Relaxed structures: LaBi2

Biaxial strain was applied to LaBi2 in the (010) plane. Positive strain is tensile. The atoms and the rest of the lattice relaxed, so that the only stress is the imposed one.

LaBi2 (Cmce), -2% biaxial strain in the (010) plane, relaxed in PBEsol (VASP):
{"group": "Cmce", "cell": {"a": 6.421, "b": 6.519, "c": 17.693}, "sites": [["Bi", "8e", 0.25, 0.1297, 0.75], ["Bi", "8f", 0, 0.1332, 0.072], ["La", "8f", 0, 0.1366, 0.3953]]}

LaBi2 (Cmce), -1% biaxial strain in the (010) plane, relaxed in PBEsol (VASP):
{"group": "Cmce", "cell": {"a": 6.487, "b": 6.484, "c": 17.874}, "sites": [["Bi", "8e", 0.25, 0.1294, 0.75], ["Bi", "8f", 0, 0.1338, 0.0714], ["La", "8f", 0, 0.1369, 0.3947]]}

LaBi2 (Cmce), +1% biaxial strain in the (010) plane, relaxed in PBEsol (VASP):
{"group": "Cmce", "cell": {"a": 6.618, "b": 6.421, "c": 18.235}, "sites": [["Bi", "8e", 0.25, 0.1289, 0.75], ["Bi", "8f", 0, 0.1345, 0.0701], ["La", "8f", 0, 0.1374, 0.3936]]}

LaBi2 (Cmce), +2% biaxial strain in the (010) plane, relaxed in PBEsol (VASP):
{"group": "Cmce", "cell": {"a": 6.684, "b": 6.394, "c": 18.415}, "sites": [["Bi", "8e", 0.25, 0.1289, 0.75], ["Bi", "8f", 0, 0.1348, 0.0693], ["La", "8f", 0, 0.1375, 0.393]]}

LaBi2 (Cmce), +2% biaxial strain in the (010) plane, other dimensions held, relaxed in PBEsol (VASP):
{"group": "Cmce", "cell": {"a": 6.684, "b": 6.451, "c": 18.415}, "sites": [["Bi", "8e", 0.25, 0.1297, 0.75], ["Bi", "8f", 0, 0.134, 0.0696], ["La", "8f", 0, 0.1375, 0.3932]]}
